Relaxed structures: Sr2AuSb

In Sr2AuSb, a fraction x of the Sr atoms was replaced by Ca. Every composition used one cell of 8 atoms with 4 of these sites, and the atoms and the lattice relaxed.

Sr2AuSb (I4/mmm), relaxed in HSE06 (our DFT code):
{"group": "I4/mmm", "cell": {"a": 5.594, "c": 7.88}, "sites": [["Au", "2a", 0, 0, 0], ["Sb", "2b", 0, 0, 0.5], ["Sr", "4d", 0, 0.5, 0.25]]}

Sr2AuSb (I4/mmm), relaxed in PBEsol (VASP):
{"group": "I4/mmm", "cell": {"a": 5.507, "c": 7.744}, "sites": [["Au", "2a", 0, 0, 0], ["Sb", "2b", 0, 0, 0.5], ["Sr", "4d", 0, 0.5, 0.25]]}

Sr2AuSb (I4/mmm), relaxed in r2SCAN (our DFT code):
{"group": "I4/mmm", "cell": {"a": 5.581, "c": 7.863}, "sites": [["Au", "2a", 0, 0, 0], ["Sb", "2b", 0, 0, 0.5], ["Sr", "4d", 0, 0.5, 0.25]]}

Sr2AuSb (I4/mmm), relaxed in SOGGA (VASP):
{"group": "I4/mmm", "cell": {"a": 5.486, "c": 7.71}, "sites": [["Au", "2a", 0, 0, 0], ["Sb", "2b", 0, 0, 0.5], ["Sr", "4d", 0, 0.5, 0.25]]}

Sr2AuSb (I4/mmm), relaxed in WC (GPAW):
{"group": "I4/mmm", "cell": {"a": 5.508, "c": 7.747}, "sites": [["Au", "2a", 0, 0, 0], ["Sb", "2b", 0, 0, 0.5], ["Sr", "4d", 0, 0.5, 0.25]]}

Sr2AuSb (I4/mmm), relaxed in r2SCAN+D3(BJ)-ATM (our DFT code):
{"group": "I4/mmm", "cell": {"a": 5.547, "c": 7.815}, "sites": [["Au", "2a", 0, 0, 0], ["Sb", "2b", 0, 0, 0.5], ["Sr", "4d", 0, 0.5, 0.25]]}

Sr2AuSb (I4/mmm), relaxed in N12-SX (VASP):
{"group": "I4/mmm", "cell": {"a": 5.563, "c": 7.895}, "sites": [["Au", "2a", 0, 0, 0], ["Sb", "2b", 0, 0, 0.5], ["Sr", "4d", 0, 0.5, 0.25]]}

Sr2AuSb (I4/mmm), relaxed in LDA (SIESTA):
{"group": "I4/mmm", "cell": {"a": 5.445, "c": 7.651}, "sites": [["Au", "2a", 0, 0, 0], ["Sb", "2b", 0, 0, 0.5], ["Sr", "4d", 0, 0.5, 0.25]]}

Sr3CaAu2Sb2 (P-4m2), relaxed in PBEsol (VASP):
{"group": "P-4m2", "cell": {"a": 5.445, "c": 7.649}, "sites": [["Au", "2g", 0, 0.5, 0.2419], ["Ca", "1b", 0.5, 0.5, 0], ["Sb", "2g", 0, 0.5, 0.7594], ["Sr", "1a", 0, 0, 0], ["Sr", "1c", 0.5, 0.5, 0.5], ["Sr", "1d", 0, 0, 0.5]]}

Sr3CaAu2Sb2 (P-4m2), relaxed in r2SCAN (our DFT code):
{"group": "P-4m2", "cell": {"a": 5.515, "c": 7.767}, "sites": [["Au", "2g", 0, 0.5, 0.2448], ["Ca", "1b", 0.5, 0.5, 0], ["Sb", "2g", 0, 0.5, 0.7599], ["Sr", "1a", 0, 0, 0], ["Sr", "1c", 0.5, 0.5, 0.5], ["Sr", "1d", 0, 0, 0.5]]}

Sr3CaAu2Sb2 (P-4m2), relaxed in SOGGA (VASP):
{"group": "P-4m2", "cell": {"a": 5.426, "c": 7.615}, "sites": [["Au", "2g", 0, 0.5, 0.2406], ["Ca", "1b", 0.5, 0.5, 0], ["Sb", "2g", 0, 0.5, 0.7594], ["Sr", "1a", 0, 0, 0], ["Sr", "1c", 0.5, 0.5, 0.5], ["Sr", "1d", 0, 0, 0.5]]}

Sr3CaAu2Sb2 (P-4m2), relaxed in LDA (SIESTA):
{"group": "P-4m2", "cell": {"a": 5.383, "c": 7.548}, "sites": [["Au", "2g", 0, 0.5, 0.24], ["Ca", "1b", 0.5, 0.5, 0], ["Sb", "2g", 0, 0.5, 0.7599], ["Sr", "1a", 0, 0, 0], ["Sr", "1c", 0.5, 0.5, 0.5], ["Sr", "1d", 0, 0, 0.5]]}

SrCaAuSb (I-4m2), relaxed in HSE06 (our DFT code):
{"group": "I-4m2", "cell": {"a": 5.466, "c": 7.693}, "sites": [["Au", "2a", 0, 0, 0], ["Ca", "2c", 0, 0.5, 0.25], ["Sb", "2b", 0, 0, 0.5], ["Sr", "2d", 0, 0.5, 0.75]]}

SrCaAuSb (I-4m2), relaxed in PBEsol (VASP):
{"group": "I-4m2", "cell": {"a": 5.383, "c": 7.559}, "sites": [["Au", "2a", 0, 0, 0], ["Ca", "2c", 0, 0.5, 0.25], ["Sb", "2b", 0, 0, 0.5], ["Sr", "2d", 0, 0.5, 0.75]]}

SrCaAuSb (I-4m2), relaxed in r2SCAN (our DFT code):
{"group": "I-4m2", "cell": {"a": 5.45, "c": 7.671}, "sites": [["Au", "2a", 0, 0, 0], ["Ca", "2c", 0, 0.5, 0.25], ["Sb", "2b", 0, 0, 0.5], ["Sr", "2d", 0, 0.5, 0.75]]}

SrCaAuSb (I-4m2), relaxed in SOGGA (VASP):
{"group": "I-4m2", "cell": {"a": 5.363, "c": 7.527}, "sites": [["Au", "2a", 0, 0, 0], ["Ca", "2c", 0, 0.5, 0.25], ["Sb", "2b", 0, 0, 0.5], ["Sr", "2d", 0, 0.5, 0.75]]}

SrCaAuSb (I-4m2), relaxed in WC (GPAW):
{"group": "I-4m2", "cell": {"a": 5.385, "c": 7.565}, "sites": [["Au", "2a", 0, 0, 0], ["Ca", "2c", 0, 0.5, 0.25], ["Sb", "2b", 0, 0, 0.5], ["Sr", "2d", 0, 0.5, 0.75]]}

SrCaAuSb (I-4m2), relaxed in r2SCAN+D3(BJ)-ATM (our DFT code):
{"group": "I-4m2", "cell": {"a": 5.416, "c": 7.622}, "sites": [["Au", "2a", 0, 0, 0], ["Ca", "2c", 0, 0.5, 0.25], ["Sb", "2b", 0, 0, 0.5], ["Sr", "2d", 0, 0.5, 0.75]]}

SrCaAuSb (I-4m2), relaxed in N12-SX (VASP):
{"group": "I-4m2", "cell": {"a": 5.426, "c": 7.703}, "sites": [["Au", "2a", 0, 0, 0], ["Ca", "2c", 0, 0.5, 0.25], ["Sb", "2b", 0, 0, 0.5], ["Sr", "2d", 0, 0.5, 0.75]]}

SrCaAuSb (I-4m2), relaxed in LDA (SIESTA):
{"group": "I-4m2", "cell": {"a": 5.319, "c": 7.461}, "sites": [["Au", "2a", 0, 0, 0], ["Ca", "2c", 0, 0.5, 0.25], ["Sb", "2b", 0, 0, 0.5], ["Sr", "2d", 0, 0.5, 0.75]]}

SrCa3Au2Sb2 (P-4m2), relaxed in PBEsol (VASP):
{"group": "P-4m2", "cell": {"a": 5.316, "c": 7.456}, "sites": [["Au", "2g", 0, 0.5, 0.2612], ["Ca", "1b", 0.5, 0.5, 0], ["Ca", "1c", 0.5, 0.5, 0.5], ["Ca", "1d", 0, 0, 0.5], ["Sb", "2g", 0, 0.5, 0.7393], ["Sr", "1a", 0, 0, 0]]}

SrCa3Au2Sb2 (P-4m2), relaxed in r2SCAN (our DFT code):
{"group": "P-4m2", "cell": {"a": 5.378, "c": 7.564}, "sites": [["Au", "2g", 0, 0.5, 0.258], ["Ca", "1b", 0.5, 0.5, 0], ["Ca", "1c", 0.5, 0.5, 0.5], ["Ca", "1d", 0, 0, 0.5], ["Sb", "2g", 0, 0.5, 0.7387], ["Sr", "1a", 0, 0, 0]]}

SrCa3Au2Sb2 (P-4m2), relaxed in SOGGA (VASP):
{"group": "P-4m2", "cell": {"a": 5.298, "c": 7.425}, "sites": [["Au", "2g", 0, 0.5, 0.2624], ["Ca", "1b", 0.5, 0.5, 0], ["Ca", "1c", 0.5, 0.5, 0.5], ["Ca", "1d", 0, 0, 0.5], ["Sb", "2g", 0, 0.5, 0.7393], ["Sr", "1a", 0, 0, 0]]}

SrCa3Au2Sb2 (P-4m2), relaxed in LDA (SIESTA):
{"group": "P-4m2", "cell": {"a": 5.249, "c": 7.348}, "sites": [["Au", "2g", 0, 0.5, 0.2641], ["Ca", "1b", 0.5, 0.5, 0], ["Ca", "1c", 0.5, 0.5, 0.5], ["Ca", "1d", 0, 0, 0.5], ["Sb", "2g", 0, 0.5, 0.7383], ["Sr", "1a", 0, 0, 0]]}

Ca2AuSb (I4/mmm), relaxed in HSE06 (our DFT code):
{"group": "I4/mmm", "cell": {"a": 5.328, "c": 7.492}, "sites": [["Au", "2a", 0, 0, 0], ["Ca", "4d", 0, 0.5, 0.25], ["Sb", "2b", 0, 0, 0.5]]}

Ca2AuSb (I4/mmm), relaxed in PBEsol (VASP):
{"group": "I4/mmm", "cell": {"a": 5.248, "c": 7.358}, "sites": [["Au", "2a", 0, 0, 0], ["Ca", "4d", 0, 0.5, 0.25], ["Sb", "2b", 0, 0, 0.5]]}

Ca2AuSb (I4/mmm), relaxed in SOGGA (VASP):
{"group": "I4/mmm", "cell": {"a": 5.23, "c": 7.329}, "sites": [["Au", "2a", 0, 0, 0], ["Ca", "4d", 0, 0.5, 0.25], ["Sb", "2b", 0, 0, 0.5]]}

Ca2AuSb (I4/mmm), relaxed in r2SCAN+D3(BJ)-ATM (our DFT code):
{"group": "I4/mmm", "cell": {"a": 5.274, "c": 7.41}, "sites": [["Au", "2a", 0, 0, 0], ["Ca", "4d", 0, 0.5, 0.25], ["Sb", "2b", 0, 0, 0.5]]}

Ca2AuSb (I4/mmm), relaxed in N12-SX (VASP):
{"group": "I4/mmm", "cell": {"a": 5.281, "c": 7.498}, "sites": [["Au", "2a", 0, 0, 0], ["Ca", "4d", 0, 0.5, 0.25], ["Sb", "2b", 0, 0, 0.5]]}

Ca2AuSb (I4/mmm), relaxed in LDA (SIESTA):
{"group": "I4/mmm", "cell": {"a": 5.177, "c": 7.245}, "sites": [["Au", "2a", 0, 0, 0], ["Ca", "4d", 0, 0.5, 0.25], ["Sb", "2b", 0, 0, 0.5]]}
